Relaxed structures: Cu2SSe

Biaxial strain was applied to Cu2SSe in the (0001) plane. Positive strain is tensile. The atoms and the rest of the lattice relaxed, so that the only stress is the imposed one.

Cu2SSe (P3m1), -1.5% biaxial strain in the (0001) plane, relaxed in LDA (VASP):
{"group": "P3m1", "cell": {"a": 3.728, "c": 16.79}, "sites": [["Cu", "1b", "1/3", "2/3", 0.1265], ["Cu", "1b", "1/3", "2/3", 0.3955], ["Cu", "1b", "1/3", "2/3", 0.729], ["Cu", "1c", "2/3", "1/3", 0.2362], ["Cu", "1c", "2/3", "1/3", 0.6172], ["Cu", "1c", "2/3", "1/3", 0.8833], ["S", "1a", 0, 0, 0.4314], ["S", "1b", "1/3", "2/3", 0.2599], ["S", "1c", "2/3", "1/3", 0.7509], ["Se", "1a", 0, 0, 0.0733], ["Se", "1a", 0, 0, 0.5653], ["Se", "1a", 0, 0, 0.9316]]}

Cu2SSe (P3m1), -0.75% biaxial strain in the (0001) plane, relaxed in LDA (VASP):
{"group": "P3m1", "cell": {"a": 3.757, "c": 16.713}, "sites": [["Cu", "1b", "1/3", "2/3", 0.1249], ["Cu", "1b", "1/3", "2/3", 0.3954], ["Cu", "1b", "1/3", "2/3", 0.732], ["Cu", "1c", "2/3", "1/3", 0.2381], ["Cu", "1c", "2/3", "1/3", 0.616], ["Cu", "1c", "2/3", "1/3", 0.8837], ["S", "1a", 0, 0, 0.4309], ["S", "1b", "1/3", "2/3", 0.259], ["S", "1c", "2/3", "1/3", 0.7503], ["Se", "1a", 0, 0, 0.0733], ["Se", "1a", 0, 0, 0.5655], ["Se", "1a", 0, 0, 0.9309]]}

Cu2SSe (P3m1), +0.75% biaxial strain in the (0001) plane, relaxed in LDA (VASP):
{"group": "P3m1", "cell": {"a": 3.813, "c": 16.579}, "sites": [["Cu", "1b", "1/3", "2/3", 0.1217], ["Cu", "1b", "1/3", "2/3", 0.3948], ["Cu", "1b", "1/3", "2/3", 0.7416], ["Cu", "1c", "2/3", "1/3", 0.2429], ["Cu", "1c", "2/3", "1/3", 0.6127], ["Cu", "1c", "2/3", "1/3", 0.8835], ["S", "1a", 0, 0, 0.4298], ["S", "1b", "1/3", "2/3", 0.257], ["S", "1c", "2/3", "1/3", 0.7481], ["Se", "1a", 0, 0, 0.073], ["Se", "1a", 0, 0, 0.5655], ["Se", "1a", 0, 0, 0.9294]]}

Cu2SSe (P3m1), +1.5% biaxial strain in the (0001) plane, relaxed in LDA (VASP):
{"group": "P3m1", "cell": {"a": 3.842, "c": 16.518}, "sites": [["Cu", "1b", "1/3", "2/3", 0.1203], ["Cu", "1b", "1/3", "2/3", 0.3945], ["Cu", "1b", "1/3", "2/3", 0.7444], ["Cu", "1c", "2/3", "1/3", 0.2451], ["Cu", "1c", "2/3", "1/3", 0.6116], ["Cu", "1c", "2/3", "1/3", 0.8836], ["S", "1a", 0, 0, 0.4294], ["S", "1b", "1/3", "2/3", 0.2561], ["S", "1c", "2/3", "1/3", 0.7475], ["Se", "1a", 0, 0, 0.073], ["Se", "1a", 0, 0, 0.5656], ["Se", "1a", 0, 0, 0.9287]]}

Cu2SSe (P3m1), +1.5% biaxial strain in the (0001) plane, other dimensions held, relaxed in LDA (VASP):
{"group": "P3m1", "cell": {"a": 3.842, "c": 16.643}, "sites": [["Cu", "1b", "1/3", "2/3", 0.1207], ["Cu", "1b", "1/3", "2/3", 0.3942], ["Cu", "1b", "1/3", "2/3", 0.7438], ["Cu", "1c", "2/3", "1/3", 0.2456], ["Cu", "1c", "2/3", "1/3", 0.612], ["Cu", "1c", "2/3", "1/3", 0.8832], ["S", "1a", 0, 0, 0.4297], ["S", "1b", "1/3", "2/3", 0.2561], ["S", "1c", "2/3", "1/3", 0.7475], ["Se", "1a", 0, 0, 0.0727], ["Se", "1a", 0, 0, 0.5653], ["Se", "1a", 0, 0, 0.929]]}
